Relaxed structures from a DFT study of interstitial P in InSb (F-43m)

They can include metastable forms and reference structures, such as a clean host or a free molecule. Learned potentials proposed many of the starting structures, and made any amorphous part.

A periodic cell (In27PSb27, net moment 1 μB), relaxed in HSE06:
55
Lattice="9.7811 0 -9.7811 0 9.7811 -9.7811 9.7811 9.7811 0" pbc="T T T"
In 13.017 13.057 -19.519
Sb 11.404 11.384 -17.909
Sb 17.923 17.919 -17.919
Sb 14.697 14.597 -17.849
In 9.771 6.531 -16.265
In 6.525 9.762 -16.287
In 13.047 9.783 -16.266
In 9.772 13.008 -16.287
In 13.049 16.229 -16.195
Sb 17.941 14.647 -14.652
Sb 11.42 8.141 -14.636
Sb 8.132 11.401 -14.639
Sb 14.711 11.367 -14.632
Sb 11.378 14.625 -14.627
Sb 14.665 17.939 -14.645
In 13.079 13.042 -13.068
In 3.245 9.781 -13.015
In 9.782 9.766 -13.028
In 6.503 13.034 -13.013
In 16.31 16.273 -13.023
In 12.996 6.518 -12.937
Sb 11.348 11.52 -11.468
Sb 11.329 4.851 -11.371
Sb 8.142 8.164 -11.381
Sb 14.644 8.178 -11.356
Sb 4.859 11.422 -11.384
Sb 17.906 11.365 -11.438
Sb 8.096 14.711 -11.396
Sb 14.66 14.672 -11.396
Sb 11.392 17.928 -11.399
In 3.258 6.54 -9.766
In 6.49 9.785 -9.765
In 19.542 9.784 -9.771
In 13.109 10.124 -9.845
In 16.318 13.026 -9.818
In 9.759 13.128 -9.782
In 9.658 6.485 -9.697
In 16.239 6.515 -9.723
Sb 12.312 7.637 -9.006
Sb 8.167 11.422 -8.193
Sb 8.076 4.82 -8.101
Sb 4.888 8.146 -8.12
Sb 14.732 11.507 -8.073
Sb 11.408 14.702 -8.129
P 10.467 7.549 -7.223
In 3.264 3.325 -6.478
In 6.499 6.507 -6.474
In 9.76 9.845 -6.534
In 6.563 12.973 -6.489
Sb 8.16 8.138 -4.899
Sb 11.433 11.404 -4.907
Sb 4.863 4.922 -4.812
In 9.782 12.986 -3.26
In 9.759 6.522 -3.249
In 6.521 9.659 -3.25

A periodic cell (In27PSb27, charge -1), relaxed in HSE06:
55
Lattice="9.7811 0 -9.7811 0 9.7811 -9.7811 9.7811 9.7811 0" pbc="T T T"
In 19.194 19.184 -19.451
Sb 14.7 14.646 -17.791
Sb 17.745 17.589 -17.76
Sb 10.839 11.132 -17.737
In 12.906 9.869 -16.298
In 16.285 19.51 -16.305
In 16.455 13.157 -16.094
In 19.485 16.11 -16.082
Sb 8.291 11.384 -14.859
Sb 11.382 8.148 -14.691
Sb 14.635 11.447 -14.693
Sb 11.42 14.724 -14.664
Sb 14.765 17.853 -14.614
Sb 18.247 14.366 -14.255
In 6.68 12.977 -13.257
In 16.243 9.779 -13.062
In 16.453 16.174 -13.072
In 3.358 9.708 -13.025
In 9.794 9.793 -13.049
In 13.04 13.062 -13.024
Sb 11.264 5.152 -11.562
Sb 4.946 11.59 -11.607
Sb 8.121 14.635 -11.453
Sb 14.643 8.149 -11.384
Sb 8.043 8.281 -11.44
Sb 11.389 11.445 -11.402
Sb 14.649 14.728 -11.402
Sb 11.348 17.954 -11.38
Sb 17.806 11.281 -11.245
P 2.401 11.297 -10.051
In 13.175 3.772 -10.014
In 9.712 6.723 -9.808
In 13.016 9.813 -9.766
In 6.434 9.988 -9.834
In 12.984 16.327 -9.753
In 9.762 13.074 -9.749
In 16.215 13.063 -9.736
Sb 8.046 5.056 -8.234
Sb 4.775 8.334 -8.228
Sb 11.386 8.224 -8.098
Sb 14.627 11.416 -8.084
Sb 8.122 11.471 -8.101
Sb 11.388 14.678 -8.089
In 9.71 3.517 -6.595
In 6.405 6.693 -6.607
In 13.052 6.589 -6.505
In 3.23 3.284 -6.43
In 9.751 9.855 -6.439
Sb 4.954 4.937 -4.931
Sb 8.115 8.156 -4.884
Sb 11.45 11.38 -4.755
In 3.301 6.585 -3.354
In 9.762 6.532 -3.233
In 0.807 2.428 -2.16
In 6.416 6.392 -0.027

A periodic cell (In27PSb27, charge -3), relaxed in HSE06:
55
Lattice="9.7811 0 -9.7811 0 9.7811 -9.7811 9.7811 9.7811 0" pbc="T T T"
Sb 18.077 17.819 -18.044
Sb 11.385 11.387 -17.937
Sb 14.688 14.683 -17.809
In 13.002 9.742 -16.266
In 13.293 16.376 -15.923
In 7.14 9.037 -15.735
Sb 8.192 11.417 -14.682
Sb 11.338 14.621 -14.721
Sb 11.328 8.135 -14.64
Sb 14.612 11.396 -14.625
Sb 17.968 14.577 -14.647
In 6.975 7.167 -13.738
P 14.249 16.777 -13.416
In 13 6.496 -13.032
In 12.946 13.061 -12.984
In 9.727 16.213 -13.043
In 13.313 19.259 -13.021
In 9.791 9.862 -12.931
Sb 14.559 14.899 -11.606
Sb 11.328 17.921 -11.451
Sb 11.348 4.847 -11.417
Sb 14.621 8.129 -11.372
Sb 8.152 8.172 -11.377
Sb 4.855 11.379 -11.367
Sb 17.844 11.442 -11.416
Sb 8.092 14.574 -11.405
Sb 11.46 11.38 -11.306
In 16.01 13.096 -9.96
In 9.735 6.506 -9.752
In 12.895 16.24 -9.804
In 6.494 16.255 -9.77
In 13.023 3.307 -9.724
In 6.493 9.748 -9.737
In 9.746 12.98 -9.74
In 13.046 9.761 -9.608
Sb 8.033 4.816 -8.261
Sb 4.8 8.092 -8.163
Sb 11.46 7.947 -8.086
Sb 8.169 11.302 -8.084
Sb 14.824 11.328 -8.079
Sb 11.436 14.552 -8.111
In 9.713 3.271 -6.593
In 6.468 6.442 -6.555
In 9.864 9.655 -6.495
In 13.036 12.838 -6.544
In 6.541 12.963 -6.486
In 9.808 16.167 -6.529
Sb 14.196 9.346 -5.967
Sb 4.807 4.825 -4.913
Sb 8.097 8.077 -4.908
Sb 11.474 11.236 -4.779
In 6.463 3.186 -3.298
In 6.496 9.728 -3.251
In 9.793 12.908 -3.303
In 9.753 9.813 -0.077

A periodic cell (In27PSb27, charge -2, net moment 1 μB), relaxed in HSE06:
55
Lattice="9.7811 0 -9.7811 0 9.7811 -9.7811 9.7811 9.7811 0" pbc="T T T"
In 16.268 16.261 -19.52
Sb 11.393 11.368 -17.95
Sb 18.107 17.803 -18.025
Sb 14.666 14.638 -17.842
In 7.047 9.279 -15.917
In 13.222 16.178 -15.909
Sb 11.393 8.134 -14.656
Sb 11.283 14.537 -14.664
Sb 17.932 14.687 -14.707
Sb 8.24 11.45 -14.643
Sb 14.626 11.402 -14.631
In 6.851 7.272 -13.812
P 14.174 16.748 -13.421
In 13.036 6.505 -13.014
In 9.863 9.844 -12.952
In 6.473 12.978 -13.049
In 12.966 13.024 -12.957
In 9.697 16.206 -13.034
In 13.177 19.25 -12.996
Sb 14.581 14.864 -11.604
Sb 8.157 8.182 -11.455
Sb 11.367 4.873 -11.413
Sb 14.654 8.141 -11.361
Sb 4.844 11.344 -11.411
Sb 17.842 11.472 -11.426
Sb 8.093 14.578 -11.367
Sb 11.293 17.871 -11.402
Sb 11.486 11.36 -11.266
In 19.514 9.829 -9.864
In 16.022 13.082 -9.919
In 13.015 3.26 -9.768
In 9.739 6.526 -9.773
In 6.51 9.748 -9.778
In 12.937 16.216 -9.798
In 9.755 12.974 -9.727
In 13.089 9.737 -9.576
Sb 8.042 4.838 -8.271
Sb 4.833 8.093 -8.187
Sb 11.452 7.965 -8.051
Sb 8.159 11.305 -8.095
Sb 11.497 14.502 -8.108
Sb 14.887 11.287 -8.008
In 9.711 3.26 -6.642
In 6.495 6.467 -6.556
In 3.264 9.746 -6.511
In 9.859 9.699 -6.479
In 13.091 12.828 -6.464
In 6.542 12.973 -6.497
In 9.898 16.161 -6.547
Sb 14.062 9.163 -5.947
Sb 4.854 4.85 -4.894
Sb 8.111 8.096 -4.901
Sb 11.424 11.306 -4.741
In 6.508 9.745 -3.254
In 9.737 13.026 -3.297

A periodic cell (In27PSb27, charge +1), relaxed in DD-RSH-CAM:
55
Lattice="9.7811 0 -9.7811 0 9.7811 -9.7811 9.7811 9.7811 0" pbc="T T T"
Sb 11.431 11.477 -17.857
Sb 14.56 14.557 -17.864
Sb 17.552 17.935 -17.925
In 19.491 16.389 -16.413
Sb 14.826 17.835 -14.797
Sb 11.366 8.159 -14.733
Sb 14.605 11.459 -14.719
Sb 18.026 14.603 -14.677
Sb 8.12 11.445 -14.64
Sb 11.328 14.727 -14.617
In 3.545 9.811 -13.248
In 6.614 6.459 -13.061
In 12.942 6.494 -13.081
In 9.77 9.779 -13.07
In 16.139 9.786 -13.115
In 12.989 13.068 -13.063
Sb 11.922 17.721 -11.715
Sb 14.804 14.534 -11.469
Sb 11.378 4.842 -11.399
Sb 8.17 8.136 -11.429
Sb 14.556 8.124 -11.449
Sb 4.938 11.414 -11.417
Sb 11.373 11.425 -11.441
Sb 17.802 11.247 -11.334
Sb 8.115 14.729 -11.343
In 0.917 9.662 -9.961
In 3.48 6.376 -9.783
In 16.047 6.403 -9.772
In 9.76 6.493 -9.78
In 6.562 9.774 -9.797
In 12.959 9.753 -9.814
In 3.255 12.997 -9.812
In 9.761 13.041 -9.796
In 6.501 3.182 -9.672
Sb 4.937 8.146 -8.164
Sb 11.386 8.114 -8.152
Sb 8.157 11.411 -8.152
Sb 14.474 11.464 -8.155
Sb 11.37 14.75 -8.229
Sb 8.113 4.896 -8.142
In 6.397 0.204 -6.516
In 9.712 3.314 -6.469
In 6.513 6.524 -6.478
In 12.989 6.495 -6.496
In 3.285 9.749 -6.541
In 9.77 9.759 -6.54
In 6.549 13.036 -6.507
In 12.914 13.143 -6.502
Sb 4.855 4.893 -4.884
Sb 8.118 8.196 -4.873
Sb 11.441 11.339 -4.905
In 6.527 3.331 -3.229
In 9.713 6.645 -3.15
In 9.833 12.888 -3.201
P 8.435 8.827 -0.712

A periodic cell (In27PSb27, net moment 1 μB), relaxed in DD-RSH-CAM:
55
Lattice="9.7811 0 -9.7811 0 9.7811 -9.7811 9.7811 9.7811 0" pbc="T T T"
In 16.226 16.293 -19.487
Sb 11.408 11.384 -17.914
Sb 17.926 17.917 -17.921
Sb 14.699 14.588 -17.828
In 9.775 6.534 -16.261
In 6.531 9.758 -16.286
In 13.051 9.789 -16.266
In 9.776 13.014 -16.297
In 13.046 16.239 -16.195
Sb 17.947 14.642 -14.652
Sb 11.433 8.137 -14.635
Sb 8.14 11.401 -14.646
Sb 14.725 11.351 -14.62
Sb 11.376 14.628 -14.627
Sb 14.671 17.938 -14.642
In 13.084 13.04 -13.079
In 3.249 9.779 -13.013
In 9.787 9.761 -13.036
In 6.51 13.027 -13.016
In 16.311 16.266 -13.023
In 12.991 6.513 -12.92
Sb 17.897 11.347 -11.456
Sb 11.337 11.533 -11.479
Sb 11.313 4.852 -11.362
Sb 8.14 8.167 -11.389
Sb 4.853 11.432 -11.385
Sb 8.079 14.729 -11.403
Sb 14.653 14.672 -11.396
Sb 11.389 17.931 -11.4
Sb 14.617 8.18 -11.322
In 3.259 6.55 -9.764
In 6.484 9.787 -9.775
In 19.54 9.79 -9.772
In 13.073 10.147 -9.814
In 16.32 13.018 -9.837
In 9.755 13.152 -9.794
In 13.016 3.29 -9.735
In 9.654 6.506 -9.686
Sb 12.316 7.625 -9.007
Sb 8.173 11.424 -8.214
Sb 8.068 4.814 -8.11
Sb 4.895 8.15 -8.117
Sb 14.743 11.514 -8.065
Sb 11.411 14.706 -8.128
P 10.444 7.521 -7.201
In 9.787 9.853 -6.569
In 3.274 3.338 -6.473
In 6.5 6.501 -6.474
In 6.575 12.956 -6.481
Sb 8.176 8.141 -4.923
Sb 11.445 11.401 -4.915
Sb 4.868 4.93 -4.796
In 9.755 6.527 -3.251
In 9.784 12.975 -3.261
In 6.515 9.612 -3.245

A periodic cell (In27PSb27, charge -1), relaxed in DD-RSH-CAM:
55
Lattice="9.7811 0 -9.7811 0 9.7811 -9.7811 9.7811 9.7811 0" pbc="T T T"
In 19.183 19.181 -19.427
Sb 14.691 14.61 -17.777
Sb 17.737 17.548 -17.757
Sb 10.811 11.164 -17.719
In 12.893 9.903 -16.29
In 16.289 19.501 -16.321
In 16.493 13.181 -16.061
In 19.49 16.102 -16.058
Sb 8.342 11.37 -14.92
Sb 11.403 8.14 -14.684
Sb 14.655 11.454 -14.692
Sb 11.438 14.744 -14.645
Sb 14.796 17.841 -14.604
Sb 18.321 14.327 -14.192
In 6.7 12.923 -13.296
In 6.71 6.371 -13.068
In 9.802 9.792 -13.056
In 16.246 9.767 -13.065
In 3.368 9.7 -13.041
In 13.05 13.057 -13.019
In 9.757 16.315 -12.995
Sb 11.195 5.129 -11.624
Sb 4.919 11.614 -11.615
Sb 8.098 14.614 -11.473
Sb 14.636 8.147 -11.377
Sb 8.03 8.304 -11.444
Sb 11.382 11.452 -11.401
Sb 14.654 14.741 -11.404
Sb 11.342 17.975 -11.377
Sb 17.796 11.275 -11.242
In 13.124 3.792 -10.017
P 2.434 11.259 -10.032
In 3.198 6.558 -9.756
In 9.711 6.731 -9.83
In 13.008 9.817 -9.763
In 6.421 10.021 -9.837
In 9.751 13.085 -9.749
In 16.205 13.059 -9.737
Sb 8.02 5.086 -8.26
Sb 4.753 8.369 -8.235
Sb 11.384 8.214 -8.1
Sb 14.619 11.418 -8.077
Sb 8.122 11.478 -8.09
Sb 11.385 14.687 -8.089
In 9.713 3.599 -6.604
In 6.38 6.716 -6.62
In 13.069 6.596 -6.506
In 3.227 3.297 -6.423
In 9.752 9.852 -6.44
Sb 4.975 4.93 -4.929
Sb 8.116 8.147 -4.892
Sb 11.445 11.384 -4.759
In 3.311 6.56 -3.343
In 0.822 2.37 -2.138
In 6.393 6.364 -0.035

A periodic cell (In27PSb27, charge -3), relaxed in DD-RSH-CAM:
55
Lattice="9.7811 0 -9.7811 0 9.7811 -9.7811 9.7811 9.7811 0" pbc="T T T"
Sb 18.08 17.82 -18.056
Sb 11.389 11.386 -17.937
Sb 14.687 14.685 -17.806
In 13.003 9.74 -16.264
In 13.293 16.375 -15.921
In 7.139 9.041 -15.746
Sb 8.188 11.423 -14.689
Sb 11.339 14.619 -14.726
Sb 11.321 8.136 -14.639
Sb 14.61 11.399 -14.621
Sb 17.961 14.571 -14.637
In 6.969 7.166 -13.736
P 14.24 16.781 -13.416
In 12.999 6.498 -13.033
In 3.533 9.482 -13.016
In 12.949 13.067 -12.979
In 9.727 16.211 -13.045
In 9.784 9.865 -12.93
Sb 14.577 14.909 -11.615
Sb 11.326 17.923 -11.453
Sb 11.347 4.847 -11.419
Sb 14.616 8.134 -11.37
Sb 8.146 8.167 -11.372
Sb 4.851 11.385 -11.363
Sb 17.838 11.448 -11.414
Sb 8.089 14.573 -11.407
Sb 11.466 11.377 -11.302
In 16.003 13.097 -9.964
In 12.897 16.236 -9.81
In 6.49 16.255 -9.772
In 13.023 3.312 -9.721
In 9.735 6.502 -9.75
In 6.49 9.749 -9.735
In 9.746 12.981 -9.74
In 13.055 9.765 -9.594
Sb 8.025 4.811 -8.268
Sb 4.798 8.089 -8.165
Sb 11.469 7.938 -8.084
Sb 8.173 11.299 -8.082
Sb 14.859 11.319 -8.07
Sb 11.441 14.549 -8.107
In 9.712 3.273 -6.6
In 6.468 6.441 -6.557
In 9.871 9.65 -6.494
In 13.044 12.824 -6.548
In 6.54 12.961 -6.487
In 9.801 16.164 -6.527
Sb 14.186 9.352 -5.969
Sb 4.801 4.825 -4.918
Sb 8.097 8.078 -4.91
Sb 11.481 11.23 -4.774
In 6.458 3.186 -3.3
In 6.496 9.729 -3.251
In 9.795 12.903 -3.301
In 9.754 9.822 -0.081

A periodic cell (In27PSb27, charge -2, net moment 1 μB), relaxed in DD-RSH-CAM:
55
Lattice="9.7811 0 -9.7811 0 9.7811 -9.7811 9.7811 9.7811 0" pbc="T T T"
In 16.265 16.262 -19.52
Sb 18.112 17.802 -18.032
Sb 11.398 11.366 -17.949
Sb 14.664 14.64 -17.841
In 7.047 9.282 -15.924
In 13.221 16.177 -15.908
Sb 11.387 8.135 -14.656
Sb 11.28 14.531 -14.666
Sb 17.924 14.686 -14.7
Sb 14.624 11.406 -14.627
Sb 8.239 11.455 -14.645
In 6.843 7.273 -13.812
P 14.163 16.753 -13.422
In 13.035 6.508 -13.015
In 12.97 13.03 -12.951
In 9.697 16.205 -13.036
In 13.177 19.252 -12.991
In 9.859 9.846 -12.947
Sb 14.602 14.877 -11.616
Sb 8.151 8.175 -11.452
Sb 11.367 4.873 -11.414
Sb 14.65 8.146 -11.359
Sb 4.841 11.347 -11.41
Sb 17.836 11.479 -11.426
Sb 8.09 14.578 -11.367
Sb 11.29 17.871 -11.4
Sb 11.492 11.358 -11.259
In 19.513 9.837 -9.867
In 16.014 13.085 -9.924
In 13.015 3.262 -9.767
In 9.738 6.524 -9.772
In 6.509 9.749 -9.778
In 12.94 16.211 -9.803
In 9.755 12.975 -9.726
In 13.096 9.739 -9.563
Sb 8.034 4.835 -8.279
Sb 4.832 8.09 -8.19
Sb 8.162 11.3 -8.092
Sb 11.505 14.496 -8.105
Sb 11.459 7.955 -8.048
Sb 14.911 11.284 -8.004
In 9.708 3.261 -6.651
In 6.495 6.466 -6.558
In 3.267 9.745 -6.509
In 9.867 9.696 -6.478
In 13.098 12.816 -6.465
In 6.542 12.971 -6.498
In 9.896 16.155 -6.546
Sb 14.052 9.171 -5.951
Sb 4.85 4.851 -4.897
Sb 8.112 8.098 -4.903
Sb 11.43 11.301 -4.734
In 6.469 3.198 -3.27
In 6.507 9.746 -3.254
In 9.737 13.024 -3.297
